Trigonal Mg2Zn3CdSSe5 from first principles

This crystal was derived from Mg2Zn4SSe5 (P3m1; itself made from ZnSe by substitution) by replacing 25% of the Zn by Cd in an ordered pattern.

How was it computed?
We optimised the atoms and lattice with plane-wave PBE, keeping the symmetry. We then ran the hybrid HSE06 on the result. For comparison we relaxed it with the machine-learned potential PET-OMAD-S.

Computing times, on virtual CPUs of a shared Intel Xeon (Granite Rapids) server
Method | k-points | One run
PBE | 7×7×1 | 2.1 min on 1 CPU
r2SCAN+rVV10 | 7×7×1 | 50 s on 1 CPU
HSE06 | 4×4×1 | 5.2 min on 1 CPU
PET-OMAD-S | n/a | under 1 s on 1 CPU
One run is the wall time to compute the 12-atom cell from scratch, at fixed geometry with those k-points, plus any analysis of its bands, orbitals and charges, which differs between methods.

The formation energy's elemental references include the S8 molecule.

Where are the atoms?
Trigonal, P3m1 (No. 156), with a = 4.123 Å, c = 20.429 Å
Mg 1b (1/3, 2/3, 0.6599), 1c (2/3, 1/3, 0.8326)
S 1b (1/3, 2/3, 0.1388)
Cd 1b (1/3, 2/3, 0.0136)
Zn 1c (2/3, 1/3, 0.1714), 1b (1/3, 2/3, 0.3323), 1c (2/3, 1/3, 0.4933)
Se 1c (2/3, 1/3, 0.2932), 1b (1/3, 2/3, 0.4541), 1c (2/3, 1/3, 0.6147), 1b (1/3, 2/3, 0.7867), 1c (2/3, 1/3, 0.9594)

What does the calculation predict?
Method | Band gap (eV) | Formation energy (eV/atom) | Volume per atom (Å³) | Bulk modulus (GPa)
PBE | 1.11 | −0.862 | 25.06 | n/a
HSE06 | 2.13 | n/a | n/a | n/a
PET-OMAD-S | n/a | −0.826 | 23.95 | 54

In PBE the gap is direct; the valence edge is mainly Se p.

What is known of its stability?
At 0 K, PET-OMAD-S finds no imaginary vibration in a supercell of 48 atoms. Its PBE energy of mixing from Mg2Zn4SSe5 and Mg2Cd4SSe5 in the P3m1 structure is +13 meV/atom.